Relaxed structures: SrZn

Films of SrZn with (001) faces were cut to different thicknesses. Each has the bulk's composition, and bare surfaces. The in-plane lattice was held at the bulk's, and all atoms relaxed.

SrZn (Pnma), relaxed in r2SCAN+D3(BJ)-ATM:
{"group": "Pnma", "cell": {"a": 8.783, "b": 4.554, "c": 6.163}, "sites": [["Sr", "4c", 0.1779, 0.25, 0.1046], ["Zn", "4c", 0.024, 0.25, 0.589]]}

The (001) surface of SrZn (Pnma), 6.2 Å film, relaxed in r2SCAN:
8
Lattice="8.8397 0 0 0 4.574 0 0 0 17.4777" pbc="T T F"
Sr 2.538 3.431 6.464
Zn 0.388 1.144 7.154
Sr 6.119 1.144 7.544
Zn 8.634 3.431 8.143
Zn 4.214 3.431 9.335
Sr 1.699 1.144 9.934
Zn 4.808 1.144 10.324
Sr 6.958 3.431 11.013

The (001) surface of SrZn (Pnma), 6.2 Å film, relaxed in PBEsol:
8
Lattice="8.6125 0 0 0 4.5199 0 0 0 17.4777" pbc="T T F"
Sr 2.528 3.39 6.472
Zn 0.368 1.13 7.032
Sr 5.938 1.13 7.673
Zn 8.391 3.39 8.107
Zn 4.085 3.39 9.371
Sr 1.632 1.13 9.804
Zn 4.674 1.13 10.446
Sr 6.835 3.39 11.006

The (001) surface of SrZn (Pnma), 6.2 Å film, relaxed in r2SCAN+D3(BJ)-ATM:
8
Lattice="8.7772 0 0 0 4.5539 0 0 0 17.4777" pbc="T T F"
Sr 2.518 3.415 6.455
Zn 0.391 1.138 7.174
Sr 6.072 1.138 7.521
Zn 8.574 3.415 8.163
Zn 4.185 3.415 9.314
Sr 1.684 1.138 9.957
Zn 4.779 1.138 10.304
Sr 6.907 3.415 11.023

The (001) surface of SrZn (Pnma), 9.3 Å film, relaxed in r2SCAN:
12
Lattice="8.8397 0 0 0 4.574 0 0 0 20.5736" pbc="T T F"
Sr 2.221 3.431 6.286
Zn 8.832 1.144 6.985
Sr 5.717 1.144 7.741
Zn 8.269 3.431 7.833
Sr 1.654 1.144 9.635
Zn 4.172 3.431 9.675
Zn 4.668 1.144 10.898
Sr 7.186 3.431 10.939
Zn 0.571 1.144 12.74
Sr 3.122 3.431 12.832
Zn 0.007 3.431 13.588
Sr 6.618 1.144 14.287

The (001) surface of SrZn (Pnma), 9.3 Å film, relaxed in PBEsol:
12
Lattice="8.6125 0 0 0 4.5199 0 0 0 20.5736" pbc="T T F"
Sr 2.313 3.39 6.387
Zn 0.06 1.13 6.898
Sr 5.643 1.13 7.819
Zn 8.121 3.39 7.851
Sr 1.576 1.13 9.617
Zn 4.061 3.39 9.656
Zn 4.552 1.13 10.918
Sr 7.036 3.39 10.957
Zn 0.492 1.13 12.722
Sr 2.969 3.39 12.755
Zn 8.553 3.39 13.676
Sr 6.299 1.13 14.186

The (001) surface of SrZn (Pnma), 9.3 Å film, relaxed in r2SCAN+D3(BJ)-ATM:
12
Lattice="8.7772 0 0 0 4.5539 0 0 0 20.5736" pbc="T T F"
Sr 2.226 3.415 6.298
Zn 0 1.138 6.986
Sr 5.68 1.138 7.75
Zn 8.216 3.415 7.851
Sr 1.636 1.138 9.634
Zn 4.141 3.415 9.673
Zn 4.636 1.138 10.901
Sr 7.141 3.415 10.939
Zn 0.561 1.138 12.723
Sr 3.097 3.415 12.823
Zn 0 3.415 13.587
Sr 6.551 1.138 14.276

The (001) surface of SrZn (Pnma), 12.4 Å film, relaxed in r2SCAN:
16
Lattice="8.8397 0 0 0 4.574 0 0 0 23.6695" pbc="T T F"
Sr 2.501 3.431 6.327
Zn 0.206 1.144 6.885
Sr 5.953 1.144 7.722
Zn 8.517 3.431 7.816
Sr 1.737 1.144 9.592
Zn 4.308 3.431 9.643
Zn 4.769 1.144 10.803
Sr 7.367 3.431 10.95
Sr 2.947 3.431 12.719
Zn 0.349 1.144 12.867
Zn 8.728 3.431 14.026
Sr 6.157 1.144 14.077
Sr 1.533 1.144 15.948
Zn 4.098 3.431 15.853
Zn 4.626 1.144 16.785
Sr 6.921 3.431 17.343

The (001) surface of SrZn (Pnma), 12.4 Å film, relaxed in PBEsol:
16
Lattice="8.6125 0 0 0 4.5199 0 0 0 23.6695" pbc="T T F"
Sr 2.528 3.39 6.452
Zn 0.237 1.13 6.851
Sr 5.833 1.13 7.817
Zn 8.305 3.39 7.857
Sr 1.634 1.13 9.609
Zn 4.152 3.39 9.623
Zn 4.616 1.13 10.832
Sr 7.146 3.39 10.986
Sr 2.84 3.39 12.683
Zn 0.309 1.13 12.837
Zn 8.458 3.39 14.047
Sr 5.94 1.13 14.061
Zn 3.999 3.39 15.813
Sr 1.527 1.13 15.852
Zn 4.543 1.13 16.819
Sr 6.834 3.39 17.217

The (001) surface of SrZn (Pnma), 12.4 Å film, relaxed in r2SCAN+D3(BJ)-ATM:
16
Lattice="8.7772 0 0 0 4.5539 0 0 0 23.6695" pbc="T T F"
Sr 2.505 3.415 6.363
Zn 0.212 1.138 6.9
Sr 5.915 1.138 7.741
Zn 8.46 3.415 7.844
Sr 1.71 1.138 9.614
Zn 4.268 3.415 9.645
Zn 4.731 1.138 10.812
Sr 7.309 3.415 10.958
Sr 2.92 3.415 12.711
Zn 0.342 1.138 12.858
Zn 8.656 3.415 14.025
Sr 6.098 1.138 14.056
Zn 4.071 3.415 15.825
Sr 1.526 1.138 15.929
Zn 4.601 1.138 16.77
Sr 6.894 3.415 17.307

The (001) surface of SrZn (Pnma), 15.5 Å film, relaxed in r2SCAN:
20
Lattice="8.8397 0 0 0 4.574 0 0 0 26.7653" pbc="T T F"
Sr 2.302 3.431 6.369
Zn 0.009 1.144 6.903
Sr 5.75 1.144 7.71
Zn 8.301 3.431 7.827
Sr 1.494 1.144 9.632
Zn 4.085 3.431 9.578
Zn 4.553 1.144 10.771
Sr 7.12 3.431 10.94
Sr 2.855 3.431 12.668
Zn 0.204 1.144 12.857
Zn 8.636 3.431 13.908
Sr 5.985 1.144 14.097
Sr 1.719 1.144 15.825
Zn 4.287 3.431 15.994
Sr 7.346 3.431 17.133
Zn 4.755 1.144 17.187
Zn 0.538 1.144 18.939
Sr 3.089 3.431 19.055
Zn 8.83 3.431 19.863
Sr 6.538 1.144 20.397

The (001) surface of SrZn (Pnma), 15.5 Å film, relaxed in PBEsol:
20
Lattice="8.6125 0 0 0 4.5199 0 0 0 26.7653" pbc="T T F"
Sr 2.31 3.39 6.455
Zn 0.035 1.13 6.872
Sr 5.625 1.13 7.796
Zn 8.098 3.39 7.868
Sr 1.432 1.13 9.638
Zn 3.966 3.39 9.577
Zn 4.437 1.13 10.812
Sr 6.936 3.39 10.983
Sr 2.777 3.39 12.658
Zn 0.202 1.13 12.825
Zn 8.411 3.39 13.941
Sr 5.836 1.13 14.107
Sr 1.676 1.13 15.782
Zn 4.176 3.39 15.954
Sr 7.18 3.39 17.127
Zn 4.647 1.13 17.188
Zn 0.515 1.13 18.897
Sr 2.987 3.39 18.97
Zn 8.578 3.39 19.893
Sr 6.303 1.13 20.31

The (001) surface of SrZn (Pnma), 15.5 Å film, relaxed in r2SCAN+D3(BJ)-ATM:
20
Lattice="8.7772 0 0 0 4.5539 0 0 0 26.7653" pbc="T T F"
Sr 2.277 3.415 6.402
Zn 8.772 1.138 6.934
Sr 5.692 1.138 7.735
Zn 8.226 3.415 7.867
Zn 4.041 3.415 9.591
Sr 1.465 1.138 9.663
Zn 4.513 1.138 10.793
Sr 7.059 3.415 10.958
Sr 2.836 3.415 12.676
Zn 0.204 1.138 12.855
Zn 8.573 3.415 13.911
Sr 5.941 1.138 14.089
Sr 1.718 1.138 15.807
Zn 4.265 3.415 15.973
Sr 7.312 3.415 17.102
Zn 4.736 1.138 17.174
Zn 0.551 1.138 18.898
Sr 3.085 3.415 19.031
Zn 0.005 3.415 19.832
Sr 6.5 1.138 20.363
